Relaxed structures: Ba6Re2N6O

In Ba6Re2N6O, every Re atom was replaced by Mn, Mo or Tc. Each began in the structure of Ba6Re2N6O, and the atoms and the lattice relaxed within its symmetry.

Ba6Mn2N6O (R-3), spin-polarized, relaxed in r2SCAN:
{"group": "R-3", "cell": {"a": 7.97, "c": 17.097}, "sites": [["Ba", "18f", 0.0146, 0.5937, 0.7489], ["Mn", "6c", 0, 0, 0.25], ["N", "18f", 0.005, 0.7918, 0.2483], ["O", "3a", 0, 0, 0]]}

Ba6Mn2N6O (R-3), spin-polarized, relaxed in HSE06:
{"group": "R-3", "cell": {"a": 7.951, "c": 17.11}, "sites": [["Ba", "18f", 0.0154, 0.5952, 0.7487], ["Mn", "6c", 0, 0, 0.2495], ["N", "18f", 0.0057, 0.7922, 0.2479], ["O", "3a", 0, 0, 0]]}

Ba6Mo2N6O (R-3), unstable to distortion according to a learned potential, relaxed in r2SCAN:
{"group": "R-3", "cell": {"a": 8.132, "c": 17.528}, "sites": [["Ba", "18f", 0.025, 0.5939, 0.7505], ["Mo", "6c", 0, 0, 0.2542], ["N", "18f", 0.0146, 0.7828, 0.2418], ["O", "3a", 0, 0, 0]]}

Ba6Mo2N6O (R-3), unstable to distortion according to a learned potential, relaxed in HSE06:
{"group": "R-3", "cell": {"a": 8.085, "c": 17.67}, "sites": [["Ba", "18f", 0.0252, 0.5934, 0.7505], ["Mo", "6c", 0, 0, 0.2522], ["N", "18f", 0.018, 0.7848, 0.2401], ["O", "3a", 0, 0, 0]]}

Ba6Tc2N6O (R-3), relaxed in r2SCAN:
{"group": "R-3", "cell": {"a": 8.129, "c": 17.359}, "sites": [["Ba", "18f", 0.0163, 0.5886, 0.7481], ["N", "18f", 0.0076, 0.7827, 0.2481], ["O", "3a", 0, 0, 0], ["Tc", "6c", 0, 0, 0.2504]]}

Ba6Tc2N6O (R-3), relaxed in HSE06:
{"group": "R-3", "cell": {"a": 8.132, "c": 17.523}, "sites": [["Ba", "18f", 0.0153, 0.5886, 0.7478], ["N", "18f", 0.0054, 0.7844, 0.2489], ["O", "3a", 0, 0, 0], ["Tc", "6c", 0, 0, 0.2491]]}
